Relaxed structures: SrCaN4

In SrCaN4, one Sr atom in 4 was replaced by Ba, Eu or Lu. All runs used one cell of 24 atoms, in which the atoms and the lattice relaxed.

SrCaN4 (C2), relaxed in PBEsol:
{"group": "C2", "cell": {"a": 6.391, "b": 4.006, "c": 6.598, "beta": 103.88}, "sites": [["Ca", "2b", 0, 0.602, 0.5], ["N", "4c", 0.1976, 0.1768, 0.6839], ["N", "4c", 0.2003, 0.4479, 0.2114], ["Sr", "2a", 0, 0.0076, 0]]}

SrCaN4 (C2), relaxed in HISS:
{"group": "C2", "cell": {"a": 6.504, "b": 4.028, "c": 6.601, "beta": 102.26}, "sites": [["Ca", "2b", 0, 0.5858, 0.5], ["N", "4c", 0.198, 0.4561, 0.2103], ["N", "4c", 0.1998, 0.1701, 0.6851], ["Sr", "2a", 0, 0.0209, 0]]}

Ba substituting for Sr in SrCaN4 (C2), 1 in 4, relaxed in PBEsol:
24
Lattice="6.4506 4.0431 0.0068 -6.4506 4.0431 -0.0068 -1.6038 -4.0431 6.4631" pbc="T T T"
Sr 3.212 2.078 0.019
Sr 0 4.085 0
Ba 0 8.08 0
N 0.961 1.865 1.438
N -2.273 3.845 1.352
N 4.098 3.86 1.408
N 1.017 5.785 1.396
N -1.788 4.756 2.039
N -1.835 0.728 2.051
N -4.955 2.669 2.057
N 1.427 2.785 2.101
Ca -0.776 -1.637 3.223
Ca 2.423 0.351 3.235
Ca -4.027 0.469 3.228
Ca -0.828 2.406 3.24
N -3.03 -1.259 4.362
N -6.22 0.728 4.405
N 0.184 0.712 4.425
N -3.099 2.669 4.399
N -2.565 -2.178 5.025
N -5.702 -0.183 5.055
N 0.669 -0.198 5.111
N -2.621 1.742 5.068
Sr -4.816 -1.965 6.444

Ba substituting for Sr in SrCaN4 (C2), 1 in 4, relaxed in r2SCAN:
24
Lattice="6.5197 4.0782 0.0147 -6.5197 4.0782 -0.0147 -1.6131 -4.0782 6.5215" pbc="T T T"
Sr 3.248 2.101 0.023
Sr 0 4.127 0
Ba 0 8.154 0
N -2.294 3.885 1.363
N 4.142 3.901 1.429
N 1.032 5.84 1.412
N 0.976 1.889 1.457
N -1.86 0.731 2.067
N -5.011 2.686 2.07
N 1.437 2.804 2.124
N -1.811 4.791 2.055
Ca -0.778 -1.66 3.252
Ca 2.453 0.344 3.268
Ca -4.066 0.47 3.253
Ca -0.835 2.418 3.269
N -3.05 -1.274 4.398
N -6.273 0.731 4.44
N -3.121 2.686 4.436
N 0.198 0.713 4.466
N -2.589 -2.189 5.064
N -5.756 -0.177 5.093
N -2.645 1.762 5.11
N 0.681 -0.193 5.158
Sr -4.861 -1.977 6.498

Ba substituting for Sr in SrCaN4 (C2), 1 in 4, relaxed in HSE06:
24
Lattice="6.5447 4.0804 0.0519 -6.5447 4.0804 -0.0519 -1.5822 -4.0804 6.5386" pbc="T T T"
Ba 0 0.027 0
Sr 3.268 2.14 0.036
Sr 0 4.176 0
N -2.299 3.899 1.353
N 4.161 3.916 1.447
N 1.039 5.855 1.41
N 0.979 1.915 1.467
N -5.016 2.674 2.038
N -1.861 0.718 2.054
N 1.442 2.8 2.139
N -1.809 4.776 2.054
Ca -4.063 0.454 3.243
Ca -0.741 -1.709 3.253
Ca 2.481 0.278 3.295
Ca -0.841 2.372 3.286
N -3.025 -1.28 4.4
N -6.266 0.718 4.432
N -3.111 2.674 4.449
N 0.227 0.695 4.485
N -2.562 -2.165 5.072
N -5.743 -0.164 5.092
N -2.621 1.775 5.128
N 0.717 -0.181 5.186
Sr -4.85 -1.94 6.503

Eu substituting for Sr in SrCaN4 (C2), 1 in 4, spin-polarized, relaxed in PBEsol:
24
Lattice="6.3807 3.9899 0.0171 -6.3807 3.9899 -0.0171 -1.5762 -3.9899 6.3421" pbc="T T T"
Eu 0 0.096 0
Sr -3.203 2.005 0.01
Sr 0 4.016 0
N 0.941 1.752 1.28
N -2.244 3.771 1.344
N 4.19 3.754 1.319
N 0.898 5.834 1.314
N -1.714 0.688 1.981
N 1.422 2.67 1.972
N -4.997 2.76 1.968
N -1.757 4.695 2.003
Ca -0.802 -1.583 3.179
Ca -3.978 0.353 3.163
Ca 2.402 0.443 3.18
Ca -0.774 2.407 3.163
N -6.243 0.688 4.345
N 0.181 0.705 4.339
N -2.998 -1.32 4.37
N -2.96 2.76 4.357
N -5.766 -0.236 5.023
N 0.668 -0.219 4.998
N -2.474 1.845 5.028
N -2.518 -2.238 5.062
Sr -4.754 2.005 6.315

Eu substituting for Sr in SrCaN4 (C2), 1 in 4, spin-polarized, relaxed in r2SCAN (doubtful: the cells may be in different spin or electronic states, so their differences needn't come from the stated change):
24
Lattice="6.4573 4.037 -0.0347 -6.4573 4.037 0.0347 -1.6469 -4.037 6.4382" pbc="T T T"
Eu 0 0.064 0
Sr 0 4.043 0
Sr 3.219 6.038 -0.009
N 0.958 1.774 1.317
N 4.236 3.797 1.31
N 0.944 5.88 1.327
N -2.258 3.803 1.378
N -1.777 0.714 2.021
N 1.41 2.712 2.002
N -5.077 2.791 2.034
N -1.807 4.758 2.042
Ca -0.824 -1.57 3.219
Ca -4.052 0.389 3.236
Ca 2.405 0.464 3.202
Ca -0.823 2.467 3.219
N -3.057 -1.325 4.437
N 0.16 0.721 4.396
N -3.028 2.791 4.439
N -6.328 0.714 4.452
N -2.604 -2.263 5.121
N -5.883 -0.24 5.129
N 0.611 -0.234 5.06
N -2.59 1.843 5.111
Sr -4.866 2.001 6.447

Eu substituting for Sr in SrCaN4 (C2), 1 in 4, spin-polarized, relaxed in HSE06 (doubtful: the cells may be in different spin or electronic states, so their differences needn't come from the stated change):
24
Lattice="6.5456 4.0476 0.0074 -6.5456 4.0476 -0.0074 -1.6271 -4.0476 6.5104" pbc="T T T"
Eu 0 0.024 0
Sr -3.281 2.035 0.002
Sr 0 4.064 0
N 1.006 1.808 1.346
N -2.277 3.827 1.366
N 4.278 3.826 1.362
N 1.004 5.866 1.35
N -1.823 0.721 2.038
N -5.143 2.777 2.04
N 1.407 2.744 2.063
N -1.835 4.767 2.05
Ca -0.804 -1.607 3.246
Ca -4.086 0.408 3.252
Ca 2.459 0.409 3.259
Ca -0.823 2.44 3.265
N -3.034 -1.303 4.447
N -6.35 0.721 4.465
N 0.207 0.72 4.46
N -3.03 2.777 4.463
N -5.905 -0.221 5.149
N 0.65 -0.221 5.144
N -2.633 -2.24 5.165
N -2.631 1.818 5.16
Sr 1.654 -2.013 6.509

Eu substituting for Sr in SrCaN4 (C2), 1 in 4, spin-polarized, relaxed in HISS (doubtful: the cells may be in different spin or electronic states, so their differences needn't come from the stated change):
24
Lattice="6.4953 4.1126 -0.0783 -6.4953 4.1126 0.0783 -1.6997 -4.1126 6.4886" pbc="T T T"
Eu 0 0.016 0
Sr 0 4.126 0
Sr 3.241 6.166 -0.035
N 1.031 1.814 1.344
N 4.256 3.875 1.307
N 1.025 5.935 1.348
N -2.24 3.874 1.392
N -1.872 0.752 2.039
N 1.322 2.815 2.023
N -1.884 4.865 2.048
N -5.169 2.833 2.09
Ca -0.843 -1.621 3.236
Ca 2.398 0.419 3.205
Ca -4.098 0.42 3.283
Ca -0.857 2.491 3.253
N 0.185 0.753 4.441
N -3.022 -1.298 4.466
N -6.324 0.752 4.528
N -3.026 2.833 4.477
N -2.731 -2.299 5.144
N 0.541 -0.239 5.097
N -2.725 1.823 5.141
N -5.956 -0.237 5.182
Sr -4.941 2.053 6.524

Lu substituting for Sr in SrCaN4 (C2), 1 in 4, relaxed in PBEsol:
24
Lattice="6.3481 3.9604 0.051 -6.3481 3.9604 -0.051 -1.534 -3.9604 6.2948" pbc="T T T"
Lu 0 0.209 0
Sr -3.205 1.967 0.02
Sr 0 3.983 0
N 0.926 1.714 1.211
N 4.3 3.695 1.25
N -2.234 3.736 1.332
N 0.838 5.852 1.294
N -1.618 0.658 1.928
N 1.447 2.621 1.915
N -5.003 2.784 1.926
N -1.738 4.66 1.981
Ca -3.941 0.278 3.122
Ca -0.728 2.391 3.129
Ca -0.806 -1.569 3.166
Ca 2.407 0.472 3.173
N -6.264 0.658 4.316
N 0.204 0.699 4.314
N -2.879 2.784 4.318
N -2.981 -1.34 4.38
N -5.834 -0.266 5.045
N 0.7 -0.225 4.963
N -2.372 1.891 5.001
N -2.459 -2.246 5.083
Sr -4.677 1.967 6.224

Lu substituting for Sr in SrCaN4 (C2), 1 in 4, relaxed in r2SCAN:
24
Lattice="6.4127 3.9901 0.058 -6.4127 3.9901 -0.058 -1.543 -3.9901 6.3494" pbc="T T T"
Lu 0 0.231 0
Sr -3.234 1.985 0.016
Sr 0 4.011 0
N 0.936 1.727 1.222
N 4.354 3.728 1.263
N -2.255 3.772 1.344
N 0.854 5.902 1.312
N -1.637 0.657 1.944
N 1.46 2.635 1.931
N -5.051 2.792 1.946
N -1.758 4.692 1.995
Ca -3.978 0.267 3.146
Ca -0.814 -1.584 3.194
Ca 2.435 0.479 3.204
Ca -0.729 2.406 3.155
N -6.319 0.657 4.347
N -2.904 2.792 4.346
N -3.003 -1.355 4.419
N 0.215 0.702 4.354
N 0.712 -0.218 5.005
N -2.397 1.912 5.037
N -2.479 -2.263 5.128
N -5.897 -0.263 5.087
Sr -4.722 1.985 6.275

Lu substituting for Sr in SrCaN4 (C2), 1 in 4, relaxed in HSE06:
24
Lattice="6.4372 4.0033 0.0968 -6.4372 4.0033 -0.0968 -1.5106 -4.0033 6.3733" pbc="T T T"
Lu 0 0.3 0
Sr -3.245 2.033 -0.009
Sr 0 4.036 0
N 0.954 1.757 1.226
N -2.267 3.804 1.335
N 4.375 3.752 1.298
N 0.85 5.938 1.335
N -1.62 0.636 1.945
N 1.496 2.641 1.941
N -5.08 2.775 1.94
N -1.753 4.693 1.991
Ca -3.974 0.198 3.138
Ca -0.68 2.368 3.15
Ca -0.83 -1.636 3.223
Ca 2.463 0.469 3.235
N -6.328 0.636 4.332
N -2.868 2.775 4.336
N -3.006 -1.362 4.432
N 0.242 0.69 4.383
N 0.756 -0.199 5.039
N -2.361 1.935 5.038
N -2.464 -2.247 5.147
N -5.886 -0.252 5.075
Sr -4.703 2.033 6.286
